HfTi2N3 (C2/m)

This crystal was modelled from HfTi2N3 (Immm; itself made from TiN by substitution) by rearranging the Ti and Hf atoms into a pattern of space group C2/m.

Method
PBE: plane-wave DFT (VASP), gave the structure
PET-OMat-S: machine-learned potential, relaxed for itself

Computing times, on virtual CPUs of a shared server
Method | k-points | One run
PBE (VASP) | 8×7×8 | 4.1 min on 4 CPUs
PET-OMat-S | n/a | under 1 s on 1 CPU
One run is the wall time to compute the 12-atom cell from scratch, at fixed geometry with those k-points, plus any analysis of its bands, orbitals and charges, which differs between methods.

The density of states is a broadened average over interpolated bands, and can be 20% or more from the value at the Fermi level itself.

Properties
Property | Method and value
Formation energy (eV/atom) | PBE gives −1.725, PET-OMat-S gives −1.778
Volume per atom (Å³) | PBE gives 10.37, PET-OMat-S gives 10.38
Bulk modulus (GPa) | PET-OMat-S gives 253
Density of states within 0.4 eV of E_F (states/eV per atom) | PBE gives 0.42

It has no band gap in PBE, and the states at the Fermi level are mainly Ti d.

Stability
At 0 K, PET-OMat-S finds no imaginary vibration at the zone centre.

Structure
The crystal is monoclinic (C2/m). Its primitive cell in POSCAR format:
HfTi2N3
1.0
3.0926 4.3636 -0.0007
3.0684 -4.3465 -0.0007
-1.5473 -2.1818 -4.6353
N Ti Hf
6 4 2
Direct
0.2487 0.7438 0.9973
0.7486 0.2562 0.9973
0.5779 0.7438 0.6667
0.0887 0.2562 0.6667
0.9181 0.7438 0.3361
0.418 0.2562 0.3361
0.3333 0 0.6667
0.8333 0.5 0.6667
0.1724 0.5 0.3448
0.4943 0.5 0.9886
0.6671 0 0.3341
0.9996 0 0.9992